Relaxed structures from a DFT study of B on F's site in CaF2 (Fm-3m)

They can include metastable forms and reference structures, such as a clean host or a free molecule. Learned potentials proposed many of the starting structures, and made any amorphous part.

A periodic cell (BCa20F39, charge -4), relaxed in r2SCAN:
60
Lattice="-2.7192 5.4383 8.1575 8.1575 5.4383 2.7192 -8.1575 5.4383 -2.7192" pbc="T T T"
Ca -8.095 5.489 -2.664
B -6.8 6.802 -1.362
Ca -5.5 5.492 -0.061
Ca -2.698 2.752 -0.012
Ca -2.743 8.189 0.004
F -1.405 4.158 1.338
F -1.344 6.808 1.273
F 1.352 9.248 1.349
F -4.053 4.024 1.404
F 1.349 4.352 1.365
F -4.002 6.802 1.414
F 1.364 6.801 1.357
F 4.066 6.804 1.438
F -4.056 9.55 1.4
F -1.425 9.487 1.361
F -6.767 6.769 1.721
Ca 0.057 2.672 2.651
Ca -2.716 5.434 2.694
Ca 2.696 5.41 2.735
Ca -5.404 8.163 2.686
Ca -0.021 8.188 2.694
Ca -2.688 10.877 2.75
F -1.411 6.827 3.915
F -9.501 9.448 4.03
F -1.407 4.139 4.1
F 1.363 4.114 4.141
F -4.08 6.788 4.078
F 1.277 6.792 4.06
F 3.919 6.773 4.123
F 6.432 6.832 4.104
F 1.342 9.444 4.116
F -6.755 9.491 4.052
F -4.079 9.52 4.077
F -1.405 9.49 4.1
F -4.078 12.251 4.075
F -1.413 12.242 4.152
Ca 2.697 8.168 5.43
Ca -5.47 10.877 5.403
Ca -0.007 10.851 5.411
Ca -2.698 13.609 5.439
Ca 0.007 5.413 5.457
Ca -2.752 8.163 5.469
F -1.371 6.787 6.431
F -4.152 6.798 6.742
F 1.417 6.801 6.721
F -4.103 9.55 6.749
F -1.364 9.559 6.732
F -3.918 12.212 6.743
F -6.736 9.483 6.789
F 4.079 9.519 6.794
F 1.41 9.58 6.763
F -1.277 12.235 6.808
F -6.434 12.254 6.782
F 1.409 12.269 6.954
Ca -2.696 10.853 8.134
Ca -0.059 8.114 8.211
Ca 2.714 10.871 8.175
Ca 0.02 13.627 8.177
F 4.049 9.462 9.464
F 1.4 9.592 9.527

A periodic cell (BCa20F39, charge -2, atomic moments summing to 1 μB), relaxed in r2SCAN:
60
Lattice="-2.7192 5.4383 8.1575 8.1575 5.4383 2.7192 -8.1575 5.4383 -2.7192" pbc="T T T"
B -6.802 6.868 -1.367
Ca -2.722 2.728 0.001
Ca -5.423 5.464 0.021
Ca -2.716 8.167 -0.008
F -1.385 4.121 1.344
F -1.351 6.803 1.303
F -4.054 4.037 1.403
F 4.101 4.117 1.367
F 1.359 4.29 1.359
F -4.035 6.803 1.393
F 1.36 6.825 1.357
F 4.071 6.802 1.409
F 1.359 9.393 1.355
F -4.074 9.517 1.372
F -1.387 9.511 1.357
F -6.789 6.761 1.622
Ca 0.011 2.727 2.69
Ca -2.715 5.438 2.705
Ca 2.708 5.433 2.727
Ca -5.435 8.152 2.718
Ca -0.003 8.176 2.689
Ca -2.734 10.871 2.729
F -1.381 6.819 3.959
F -1.386 4.113 4.088
F 1.369 4.09 4.108
F -4.08 6.787 4.076
F 1.311 6.801 4.067
F 3.966 6.783 4.11
F 6.532 6.785 4.089
F -9.503 9.488 4.056
F -6.785 9.518 4.075
F -4.079 9.508 4.077
F -1.373 9.519 4.075
F 1.345 9.487 4.094
F -4.079 12.243 4.077
F -1.378 12.231 4.1
Ca 0.009 5.426 5.417
Ca -2.721 8.151 5.434
Ca 2.696 8.16 5.438
Ca -5.424 10.87 5.425
Ca -0.008 10.865 5.45
Ca -2.697 13.599 5.434
F -1.364 6.762 6.525
F -4.124 6.802 6.757
F 1.379 6.791 6.772
F -6.77 9.508 6.794
F -4.081 9.516 6.778
F -1.366 9.531 6.761
F 4.079 9.516 6.795
F 1.385 9.551 6.78
F -6.537 12.221 6.786
F -3.967 12.222 6.763
F -1.312 12.239 6.803
F 1.38 12.256 6.91
Ca -2.736 5.466 8.129
Ca -2.705 10.87 8.144
Ca -0.016 8.164 8.175
Ca 2.713 10.874 8.165
Ca 0.002 13.614 8.181
F 4.052 9.476 9.468

A periodic cell (BCa20F39, atomic moments summing to 1.1 μB), relaxed in r2SCAN:
60
Lattice="-2.7192 5.4383 8.1575 8.1575 5.4383 2.7192 -8.1575 5.4383 -2.7192" pbc="T T T"
B -6.803 6.795 -0.774
Ca -2.714 2.66 -0.046
Ca -5.206 5.194 -0.031
Ca -2.719 8.157 0.002
Ca 0.031 10.877 0.084
F -6.809 6.791 0.791
F -1.458 4.203 1.294
F 1.451 9.363 1.345
F -4.006 3.965 1.423
F 4.069 4.059 1.38
F 1.283 4.209 1.351
F -4.138 6.755 1.383
F -1.384 6.843 1.379
F 1.353 6.799 1.353
F -4.074 9.515 1.352
F -1.35 9.536 1.374
Ca -0.239 2.966 2.705
Ca 2.683 5.426 2.709
Ca -2.766 5.507 2.746
Ca -5.409 8.207 2.69
Ca 0.017 8.171 2.718
Ca -2.705 10.897 2.711
F 4.012 6.765 4.046
F 1.297 4.063 4.104
F -1.46 4.207 4.145
F -4.104 6.831 4.106
F -1.365 6.84 4.103
F 1.33 6.796 4.096
F 6.653 6.871 4.097
F -9.508 9.513 4.096
F -6.771 9.519 4.062
F -4.049 9.512 4.055
F -1.36 9.534 4.074
F 1.409 9.536 4.101
F -4.046 12.245 4.068
F -1.327 12.306 4.109
Ca -0.028 10.828 5.418
Ca -5.378 10.866 5.408
Ca -0.009 5.474 5.492
Ca 2.707 8.134 5.467
Ca -2.706 8.151 5.47
Ca -2.726 13.622 5.465
F 1.373 12.228 6.579
F -6.698 9.402 6.71
F -4.064 6.767 6.805
F 1.37 6.798 6.832
F -4.051 9.509 6.784
F -1.348 9.512 6.799
F 1.339 9.516 6.817
F 4.05 9.525 6.806
F -6.626 12.144 6.815
F -1.338 12.216 6.779
F -4.027 12.253 6.786
F -1.357 6.799 6.858
Ca -2.727 10.917 8.133
Ca 2.717 10.851 8.15
Ca 0.019 13.544 8.088
Ca -0.018 8.138 8.251
F 1.347 12.185 9.439
F 4.067 9.518 9.532

A periodic cell (BCa20F39, charge +2), relaxed in r2SCAN:
60
Lattice="-2.7192 5.4383 8.1575 8.1575 5.4383 2.7192 -8.1575 5.4383 -2.7192" pbc="T T T"
B -7.073 6.609 -1.674
F -6.925 5.11 -1.515
F -4.251 4.103 -1.364
F -4.054 6.818 -1.339
Ca -2.789 2.813 -0.087
Ca 0.001 5.444 0.003
Ca -2.755 8.059 0.031
Ca -5.334 5.531 0.135
F -0.428 1.263 1.171
F 1.313 7.138 1.331
F -1.351 9.445 1.331
F -1.348 3.949 1.367
F -4.059 4.082 1.363
F 4.123 4.174 1.425
F 1.403 4.309 1.402
F -6.788 6.828 1.397
F -4.047 9.506 1.367
F -1.349 6.72 1.464
F -4.025 6.802 1.45
Ca 2.8 5.523 2.748
Ca -5.406 8.161 2.743
Ca 0.13 2.892 2.824
Ca -2.695 5.385 2.773
Ca -2.767 10.784 2.768
Ca -0.094 8.072 2.854
F 1.355 9.507 3.93
F -1.355 12.231 3.871
F -9.577 9.44 4.044
F -4.155 12.176 4.031
F -1.317 4.096 4.134
F 1.461 4.147 4.138
F -4.054 6.788 4.101
F 1.404 6.792 4.088
F 4.324 6.801 4.056
F -6.792 9.514 4.099
F -4.113 9.514 4.114
F -1.411 9.492 4.096
F -1.354 6.792 4.383
Ca -2.727 13.454 5.308
Ca 2.728 8.162 5.411
Ca -5.497 10.904 5.449
Ca -0.006 10.857 5.362
Ca 0.085 5.385 5.469
Ca -2.817 8.211 5.467
F 1.366 9.542 6.705
F 4.1 9.482 6.739
F -1.354 12.163 6.713
F 1.352 12.23 6.74
F -4.143 6.73 6.778
F 1.232 6.851 6.815
F -1.366 9.403 6.815
F -4.141 9.529 6.8
F -4.058 12.172 6.823
F -1.504 6.681 7.673
Ca 2.659 10.878 8.04
Ca 0.039 13.546 8.048
Ca 0.126 8.344 8.253
F 3.856 9.238 9.244
F 1.348 12.273 9.459
Ca 5.047 10.463 10.481

A periodic cell (BCa20F39, charge +4), relaxed in r2SCAN:
60
Lattice="-2.7192 5.4383 8.1575 8.1575 5.4383 2.7192 -8.1575 5.4383 -2.7192" pbc="T T T"
F -5.678 6.61 -1.491
B -6.736 7.255 -0.855
Ca -2.678 2.751 -0.13
Ca -5.291 5.008 0.15
Ca -2.71 8.283 0.108
F -6.69 7.006 0.532
F -4.18 6.744 1.198
F 3.999 3.982 1.334
F -1.304 4.092 1.346
F 0.153 1.389 1.44
F -3.913 3.946 1.437
F 1.34 6.529 1.362
F -1.412 6.893 1.391
F -4.104 9.523 1.394
F 1.404 9.456 1.359
F -1.324 9.689 1.361
F 1.484 3.194 1.599
Ca -5.411 8.213 2.732
Ca 2.852 5.527 2.791
Ca -2.794 5.572 2.755
Ca 0.023 8.135 2.753
Ca -2.725 10.767 2.815
Ca -0.404 3.153 3.088
F 4.433 6.758 4.039
F -9.457 9.425 4.025
F -6.788 9.512 4.05
F -1.329 12.28 4.004
F 1.301 4.148 4.072
F -4.123 6.835 4.096
F -1.301 6.843 4.125
F 1.499 6.848 4.116
F -4.038 9.437 4.072
F -1.36 9.488 4.132
F 1.329 9.572 4.132
F -4.027 12.175 4.069
F -1.619 4.334 4.302
Ca -5.359 10.748 5.32
Ca 0.042 5.531 5.521
Ca -2.704 8.11 5.48
Ca 2.825 8.127 5.476
Ca -0.143 10.852 5.463
Ca -2.869 13.584 5.461
F 1.274 12.276 6.523
F 1.428 9.642 6.674
F -4.047 9.509 6.757
F 4.031 9.531 6.8
F -6.731 9.57 6.752
F -4.45 12.242 6.806
F -1.524 12.243 6.755
F -4.041 6.733 6.927
F -1.316 6.822 6.929
F 1.463 6.821 6.909
F -1.41 9.591 6.93
Ca 0.16 8.345 7.822
Ca -2.671 16.075 7.949
Ca 2.722 10.906 8.126
Ca -2.906 11.005 8.075
Ca -0.008 13.524 8.075
F 1.366 12.259 9.442
F 3.995 9.475 9.493

A periodic cell (BCa20F39, charge -3, atomic moments summing to 0.5 μB), relaxed in r2SCAN:
60
Lattice="-2.7192 5.4383 8.1575 8.1575 5.4383 2.7192 -8.1575 5.4383 -2.7192" pbc="T T T"
B -6.861 6.814 -1.332
Ca 0.006 0.049 0.041
Ca -2.723 2.763 -0.02
Ca -5.503 5.475 -0.004
Ca -2.723 8.173 -0.007
F -1.397 4.15 1.331
F -1.342 6.809 1.287
F 1.385 9.316 1.333
F -4.063 4.03 1.405
F 4.108 4.137 1.375
F 1.376 4.303 1.354
F -4.02 6.804 1.385
F 1.361 6.807 1.355
F 4.066 6.811 1.427
F -4.066 9.524 1.383
F -1.414 9.497 1.351
F -6.73 6.754 1.69
Ca 0.004 2.677 2.664
Ca -2.715 5.438 2.693
Ca 2.699 5.424 2.735
Ca -5.408 8.165 2.72
Ca -0.008 8.196 2.679
Ca -2.704 10.875 2.738
F -1.392 6.826 3.938
F -9.487 9.476 4.048
F -1.4 4.123 4.086
F 1.374 4.082 4.116
F -4.069 6.786 4.077
F 1.284 6.793 4.055
F 3.916 6.769 4.126
F 6.427 6.843 4.094
F 1.345 9.447 4.112
F -6.769 9.52 4.068
F -4.068 9.514 4.083
F -1.388 9.5 4.087
F -1.403 12.239 4.141
F -4.076 12.25 4.082
Ca 0.011 5.41 5.408
Ca 2.694 8.157 5.446
Ca -5.426 10.88 5.414
Ca -0.003 10.86 5.412
Ca -2.692 13.612 5.444
Ca -2.721 8.144 5.457
F -1.35 6.755 6.49
F 1.384 6.785 6.749
F -1.358 9.542 6.74
F -6.489 12.267 6.745
F -4.136 6.802 6.754
F -6.764 9.526 6.778
F -4.085 9.53 6.76
F 4.08 9.519 6.799
F 1.401 9.575 6.771
F -3.936 12.213 6.759
F -1.286 12.231 6.807
F 1.411 12.271 6.937
Ca -2.691 10.854 8.143
Ca -0.046 8.143 8.195
Ca 2.719 10.873 8.175
Ca 0.02 13.606 8.17
F 4.055 9.471 9.474

A periodic cell (BCa20F39, charge -1, atomic moments summing to 1.5 μB), relaxed in r2SCAN:
60
Lattice="-2.7192 5.4383 8.1575 8.1575 5.4383 2.7192 -8.1575 5.4383 -2.7192" pbc="T T T"
B -6.797 6.799 -1.362
Ca -2.711 2.709 0.001
Ca -5.399 5.396 0.038
Ca -2.727 8.148 -0.009
F -1.359 6.798 1.321
F -1.386 9.503 1.344
F -4.047 4.039 1.392
F -1.373 4.104 1.362
F 1.359 4.223 1.356
F -4.062 6.79 1.379
F 1.359 6.802 1.357
F 4.077 6.798 1.39
F 1.359 9.38 1.356
F -4.087 9.508 1.358
F -6.794 6.802 1.535
Ca 2.7 5.435 2.716
Ca -2.717 5.45 2.714
Ca -5.445 8.162 2.723
Ca -0.001 8.166 2.697
Ca -2.727 10.878 2.708
Ca -0.042 2.769 2.754
F -1.375 6.819 3.997
F -1.396 4.125 4.108
F 1.347 4.097 4.103
F -4.079 6.801 4.076
F 1.325 6.802 4.075
F 4 6.784 4.09
F 6.619 6.796 4.079
F -9.524 9.496 4.063
F -6.796 9.533 4.083
F -4.079 9.519 4.075
F -1.362 9.534 4.067
F 1.364 9.496 4.088
F -4.079 12.237 4.075
F -1.383 12.253 4.092
Ca -0.005 5.454 5.443
Ca -2.712 8.162 5.428
Ca 2.718 8.152 5.433
Ca -5.43 10.878 5.442
Ca 0.004 10.893 5.427
Ca -2.718 13.59 5.438
F -1.363 6.802 6.616
F -4.096 6.79 6.772
F 1.382 6.815 6.779
F -6.771 9.502 6.806
F -4.07 9.509 6.792
F -1.346 9.536 6.767
F 4.079 9.519 6.795
F 1.396 9.564 6.761
F -6.619 12.233 6.793
F -4.002 12.223 6.779
F -1.326 12.24 6.796
F 1.374 12.258 6.872
Ca 0.04 8.208 8.114
Ca -2.701 10.874 8.154
Ca 2.717 10.888 8.156
Ca 0 13.604 8.173
F 1.371 9.542 9.508
F 4.045 9.478 9.478
Ca 5.399 10.835 10.832

A periodic cell (BCa20F39, charge +1, atomic moments summing to 0.6 μB), relaxed in r2SCAN:
60
Lattice="-2.7192 5.4383 8.1575 8.1575 5.4383 2.7192 -8.1575 5.4383 -2.7192" pbc="T T T"
F -4.116 6.727 -1.31
B -6.817 6.792 -0.814
Ca -2.647 2.628 -0.023
Ca -5.187 5.091 -0.004
Ca -0.033 5.491 -0.002
Ca -2.758 8.152 0.015
F -6.835 6.777 0.595
F -1.472 4.217 1.312
F -3.981 3.928 1.436
F 4.055 4.047 1.373
F 1.3 4.186 1.375
F -4.231 6.735 1.394
F 1.347 6.802 1.366
F -1.422 6.851 1.395
F 1.433 9.398 1.353
F -4.067 9.514 1.374
F -1.34 9.54 1.36
Ca -0.252 3.073 2.745
Ca 2.717 5.441 2.717
Ca 0.006 8.16 2.728
Ca -2.668 10.901 2.722
Ca -2.798 5.529 2.763
Ca -5.379 8.253 2.766
F 1.313 4.031 4.122
F -1.351 6.847 4.116
F 1.375 6.793 4.101
F 4.118 6.752 4.051
F 6.888 6.841 4.125
F -4.107 6.851 4.127
F -9.5 9.488 4.08
F -6.775 9.541 4.096
F -4.035 9.55 4.092
F -1.351 9.54 4.079
F 1.406 9.565 4.109
F -4.03 12.237 4.078
F -1.267 12.337 4.11
F -1.486 4.239 4.166
Ca -5.403 10.879 5.445
Ca 0.007 5.481 5.499
Ca 2.73 8.124 5.478
Ca -2.708 8.159 5.474
Ca -0.059 10.821 5.454
Ca -2.745 13.605 5.461
F 1.354 12.243 6.555
F -6.67 9.37 6.738
F -4.054 6.737 6.803
F 1.381 6.817 6.846
F -4.044 9.504 6.807
F -1.365 9.518 6.816
F 1.33 9.522 6.807
F 4.039 9.529 6.809
F -1.381 12.212 6.792
F -4.112 12.251 6.808
F -1.35 6.794 6.867
Ca 2.707 10.851 8.143
Ca 0.018 13.535 8.096
Ca -2.702 16.236 8.128
Ca -0.006 8.192 8.162
F 1.354 12.181 9.445
F 4.052 9.495 9.524

A periodic cell (BCa20F39, charge +3, atomic moments summing to 0.6 μB), relaxed in r2SCAN:
60
Lattice="-2.7192 5.4383 8.1575 8.1575 5.4383 2.7192 -8.1575 5.4383 -2.7192" pbc="T T T"
B -7.107 6.596 -1.745
F -6.857 5.227 -1.466
F -4.267 4.079 -1.354
F -4.242 6.838 -1.327
Ca -2.783 2.792 -0.099
Ca -0.01 5.428 0.003
Ca -2.789 8.05 0.027
Ca -5.257 5.426 0.218
F -0.342 1.354 1.204
F -6.786 6.833 1.206
F 1.332 7.044 1.335
F -4.065 9.486 1.341
F -1.336 9.465 1.334
F -4.013 4.03 1.399
F -1.355 3.955 1.385
F 1.398 4.136 1.383
F 4.134 4.195 1.389
F -1.355 6.72 1.464
F -4.021 6.776 1.466
Ca 2.788 5.508 2.718
Ca -5.417 8.163 2.713
Ca -2.693 5.399 2.807
Ca -2.814 10.764 2.771
Ca 0.029 2.963 2.9
Ca -0.1 8.034 2.862
F 1.36 9.483 3.903
F -1.382 12.243 3.851
F 4.327 6.771 4.031
F -4.171 12.161 4.049
F 1.438 4.155 4.135
F -4.06 6.811 4.097
F 1.41 6.774 4.089
F -9.57 9.466 4.117
F -6.805 9.502 4.101
F -4.153 9.515 4.106
F -1.419 9.491 4.066
F -1.352 4.112 4.207
F -1.355 6.793 4.41
Ca -0.016 10.868 5.302
Ca -2.764 13.438 5.328
Ca 2.75 8.129 5.406
Ca -2.832 8.242 5.433
Ca 0.097 5.396 5.486
Ca -5.534 10.894 5.463
F 1.401 9.58 6.638
F 4.098 9.477 6.749
F -1.377 12.155 6.696
F 1.343 12.221 6.653
F -4.087 6.731 6.804
F 1.235 6.864 6.822
F -1.355 9.416 6.781
F -4.147 9.524 6.802
F -4.132 12.154 6.844
F -1.45 6.763 7.735
Ca 2.686 10.901 8.012
Ca 0.049 13.496 8.024
Ca 0.207 8.441 8.142
F 3.849 9.233 9.257
F 1.376 12.263 9.423
Ca 5.03 10.441 10.486

A periodic cell (BCa20F39, charge +4), relaxed in r2SCAN:
60
Lattice="-2.7192 5.4383 8.1575 8.1575 5.4383 2.7192 -8.1575 5.4383 -2.7192" pbc="T T T"
F -5.114 6.546 -1.397
B -5.797 7.24 -0.369
Ca -0.217 5.584 -0.052
Ca -2.555 2.64 -0.016
Ca -5.39 4.614 0.018
F -6.882 6.453 0.07
Ca -2.618 8.414 0.073
F -4.894 7.314 0.696
F 1.338 9.245 1.316
F -1.235 4.165 1.403
F -1.662 6.857 1.425
F -4.018 9.58 1.446
F -1.263 9.564 1.438
F -3.895 4.078 1.464
F 1.23 6.43 1.471
F 1.836 2.982 1.824
Ca 2.821 5.491 2.822
Ca -0.063 8.018 2.792
Ca -2.606 10.893 2.782
Ca -0.305 2.859 2.894
Ca -2.655 5.399 2.893
Ca -5.387 8.366 2.872
F -4.082 6.832 3.914
F 1.326 3.946 4.098
F 4.221 6.836 4.08
F 7.039 6.835 4.083
F -9.485 9.497 4.119
F -6.788 9.548 4.133
F -3.979 9.531 4.133
F -3.968 12.201 4.125
F -1.421 4.12 4.248
F 1.445 6.742 4.175
F -1.332 6.758 4.221
F 1.307 9.407 4.175
F -1.344 9.462 4.15
F -1.259 12.234 4.176
Ca -5.339 10.795 5.396
Ca 0.028 5.442 5.541
Ca -2.694 8.142 5.493
Ca 2.837 8.082 5.522
Ca -0.118 10.799 5.514
Ca -2.773 13.607 5.519
F 1.327 12.279 6.507
F -4.03 6.76 6.749
F -6.658 9.385 6.738
F 1.455 9.618 6.707
F -4.043 9.517 6.817
F -1.483 12.226 6.842
F -4.41 12.305 6.839
F 1.48 6.8 6.914
F 4.088 9.503 6.851
F -1.305 6.822 7.018
F -1.405 9.581 6.998
Ca 0.168 8.305 7.844
Ca 0.018 13.482 8.048
Ca 2.756 10.92 8.102
Ca -2.71 16.23 8.114
F 1.352 9.413 9.479
F 4.08 9.568 9.529
F 1.339 12.18 9.465

A periodic cell (BCa20F39, charge +4), relaxed in r2SCAN:
60
Lattice="-2.7192 5.4383 8.1575 8.1575 5.4383 2.7192 -8.1575 5.4383 -2.7192" pbc="T T T"
F -5.056 7.205 -0.899
B -6.248 7.708 -0.372
Ca -2.599 2.73 -0.079
Ca -0.059 10.804 -0.01
Ca -5.251 5.004 0.145
Ca -2.725 8.284 0.133
F -6.963 6.652 0.241
F -6.216 8.741 0.577
F 1.15 2.775 1.274
F 3.942 4.128 1.334
F -1.3 4.246 1.334
F 1.37 6.625 1.401
F -4.239 6.729 1.384
F -1.425 6.894 1.412
F -1.305 9.525 1.43
F -4.062 9.605 1.434
F 1.431 9.556 1.386
F -3.867 3.977 1.457
Ca 2.947 5.65 2.743
Ca -0.643 2.823 2.804
Ca -2.711 5.552 2.804
Ca 0.035 8.125 2.771
Ca -2.633 10.853 2.775
Ca -5.228 8.196 2.862
F -6.744 9.559 3.862
F 6.872 6.785 4.07
F 4.24 6.854 4.081
F 1.42 9.441 4.148
F -3.937 9.5 4.112
F -9.536 9.56 4.131
F -3.973 12.228 4.098
F -1.331 4.232 4.243
F 1.452 6.586 4.189
F -4.014 6.845 4.152
F -1.298 6.861 4.189
F -1.278 9.521 4.156
F -1.349 12.248 4.218
Ca -5.297 10.794 5.315
Ca 2.854 8.111 5.493
Ca -2.645 8.184 5.529
Ca -0.064 10.864 5.506
Ca -0.066 5.581 5.625
Ca -2.815 13.651 5.551
F 1.359 12.309 6.561
F -6.702 9.62 6.696
F 1.494 9.639 6.702
F -4.007 6.791 6.806
F 4.142 9.545 6.835
F -4.018 9.561 6.787
F -4.42 12.296 6.816
F -1.441 12.314 6.832
F 1.467 6.827 6.962
F -1.354 9.652 6.965
F -1.306 6.864 7.055
Ca 0.186 8.362 7.859
Ca 2.775 10.938 8.137
Ca -2.873 11.076 8.085
Ca 0.013 13.619 8.076
F 1.417 12.351 9.424
F 3.977 9.541 9.577

A periodic cell (BCa20F39, charge +3, atomic moments summing to 0.6 μB), relaxed in r2SCAN:
60
Lattice="-2.7192 5.4383 8.1575 8.1575 5.4383 2.7192 -8.1575 5.4383 -2.7192" pbc="T T T"
F -5.46 6.651 -1.394
Ca -0.091 5.444 -0.01
Ca -2.591 2.627 0.058
Ca -2.62 8.251 0.058
Ca -5.413 5.397 0.622
F -1.045 1.369 1.31
F 1.347 4.027 1.322
F -6.85 6.867 1.285
F -3.987 6.855 1.316
F 1.361 6.908 1.334
F -4.003 9.548 1.307
F -1.139 9.5 1.316
F 1.623 10.082 1.288
F -3.981 3.97 1.37
F -1.36 4.091 1.383
F -1.357 6.792 1.391
Ca -2.598 10.871 2.644
Ca 2.743 5.451 2.701
Ca -5.394 8.22 2.684
Ca -0.047 2.873 2.812
Ca -2.656 5.435 2.791
Ca -0.05 8.024 2.814
F -4.098 6.797 4.009
F 4.185 6.755 4.027
F -3.978 9.498 3.976
F -1.359 9.481 4.025
F -3.989 12.209 3.991
F -1.363 12.277 4.019
F 1.393 4.125 4.109
F 1.395 6.75 4.139
F -9.552 9.443 4.118
F 1.305 9.411 4.058
F -6.733 9.452 4.142
F -1.353 4.117 4.172
F -1.347 6.76 4.191
Ca -5.218 10.832 5.232
Ca -2.751 8.144 5.399
Ca 2.766 8.068 5.446
Ca -0.11 10.885 5.351
Ca -2.765 13.589 5.384
Ca 0.031 5.436 5.544
B -8.146 10.797 6.145
F 1.361 9.577 6.644
F 1.336 12.192 6.65
F -4.127 6.78 6.71
F 4.062 9.51 6.746
F -1.476 9.585 6.714
F -7.002 10.142 6.724
F -1.486 12.188 6.737
F -4.214 9.486 6.772
F -4.308 12.228 6.778
F -1.388 6.856 6.928
F 1.424 6.845 6.973
Ca -0.019 8.418 7.939
Ca -0.02 13.398 7.945
Ca 2.696 10.884 8.057
F 4.02 9.498 9.424
F 1.361 9.44 9.458
F 1.361 12.38 9.454
Ca 5.302 10.843 10.64

A periodic cell (BCa20F39, charge +3, atomic moments summing to 0.6 μB), relaxed in r2SCAN:
60
Lattice="-2.7192 5.4383 8.1575 8.1575 5.4383 2.7192 -8.1575 5.4383 -2.7192" pbc="T T T"
B -6.491 6.566 -1.62
F -6.758 5.203 -1.354
F -4.174 4.139 -1.301
F -5.119 6.819 -1.345
Ca -2.658 2.677 -0.009
Ca -0.045 5.451 -0.003
Ca -2.675 8.153 0.103
Ca -5.233 5.195 0.422
F -6.742 6.727 1.2
F 1.414 4.125 1.283
F -3.966 6.739 1.326
F -4.028 9.504 1.323
F -1.311 4.056 1.359
F 1.392 7.031 1.399
F -1.231 9.393 1.385
F -3.907 3.911 1.525
F -1.326 6.728 1.481
Ca -5.41 8.14 2.635
Ca -0.033 2.78 2.743
Ca 2.761 5.459 2.704
Ca -2.698 10.872 2.689
Ca -2.633 5.375 2.83
Ca -0.076 7.99 2.898
F 1.4 4.035 4.035
F 6.913 6.735 4.011
F -4.051 6.812 3.984
F 4.135 6.756 4.04
F 1.367 9.356 4.004
F -4.111 9.525 3.997
F -1.377 9.51 4.029
F -1.364 12.255 4.019
F -6.768 9.468 4.08
F -4.08 12.163 4.104
F -1.313 4.05 4.175
F 1.389 6.69 4.157
F -9.548 9.568 4.211
F -1.35 6.756 4.433
Ca -2.823 8.266 5.334
Ca -0.025 10.92 5.308
Ca -5.423 10.783 5.38
Ca -2.739 13.526 5.419
Ca 0.102 5.314 5.466
Ca 2.782 8.037 5.471
F 1.487 9.654 6.579
F -3.984 6.787 6.677
F -1.381 9.502 6.676
F 1.348 12.243 6.68
F -4.113 9.5 6.781
F 4.12 9.479 6.823
F -1.402 12.21 6.79
F 1.277 6.85 6.94
F -4.321 12.162 6.855
F -1.294 6.791 7.869
Ca 0.176 8.623 7.959
Ca 2.768 10.924 8.037
Ca 0.076 13.517 8.078
F 3.968 9.366 9.413
F 1.431 12.23 9.45
F 1.446 9.508 9.506
Ca 5.072 10.685 10.695

A periodic cell (BCa20F39, charge +1, atomic moments summing to 0.6 μB), relaxed in r2SCAN:
60
Lattice="-2.7192 5.4383 8.1575 8.1575 5.4383 2.7192 -8.1575 5.4383 -2.7192" pbc="T T T"
F -3.888 6.719 -1.265
B -6.86 6.445 -0.918
Ca -2.762 2.68 -0.037
Ca -0.009 5.496 0.005
Ca -2.69 8.185 0.028
Ca -5.009 5.299 0.159
F -6.953 6.525 0.63
F -1.415 4.179 1.331
F 4.043 4.032 1.386
F 1.301 4.2 1.382
F -1.368 6.825 1.422
F 1.362 7.07 1.352
F -1.306 9.529 1.353
F -4.049 9.553 1.367
F -3.937 3.963 1.514
F -4.086 6.83 1.473
F 1.229 10.357 1.633
Ca -0.183 2.887 2.683
Ca 2.694 5.433 2.725
Ca -2.71 10.914 2.72
Ca -2.71 5.487 2.823
Ca -0.027 8.169 2.793
Ca -5.351 8.257 2.752
F 3.997 6.788 4.048
F 1.33 3.948 4.104
F 1.308 6.722 4.107
F -4.095 6.827 4.121
F -1.359 6.839 4.144
F 6.63 6.848 4.054
F -6.756 9.526 4.094
F -4.041 9.549 4.1
F -1.372 9.531 4.074
F 1.467 9.457 4.096
F -4.059 12.234 4.092
F -1.331 12.287 4.092
F -1.4 4.151 4.175
F -9.554 9.489 4.234
Ca -0.037 10.793 5.408
Ca -5.391 10.895 5.448
Ca -0.009 5.436 5.519
Ca 2.706 8.099 5.496
Ca -2.736 8.184 5.479
Ca -2.717 13.591 5.462
F 1.38 12.228 6.525
F -4.172 6.832 6.736
F -1.407 6.782 6.82
F -6.861 9.402 6.768
F -4.116 9.541 6.826
F -1.382 9.504 6.822
F 1.308 9.495 6.801
F 4.06 9.512 6.825
F -1.313 12.186 6.777
F -4.009 12.276 6.821
F 1.337 6.787 6.871
Ca 0.077 13.513 8.025
Ca 2.664 10.837 8.096
Ca -0.049 8.118 8.247
F 1.314 12.159 9.416
F 4.014 9.527 9.474
Ca 5.249 10.946 10.76
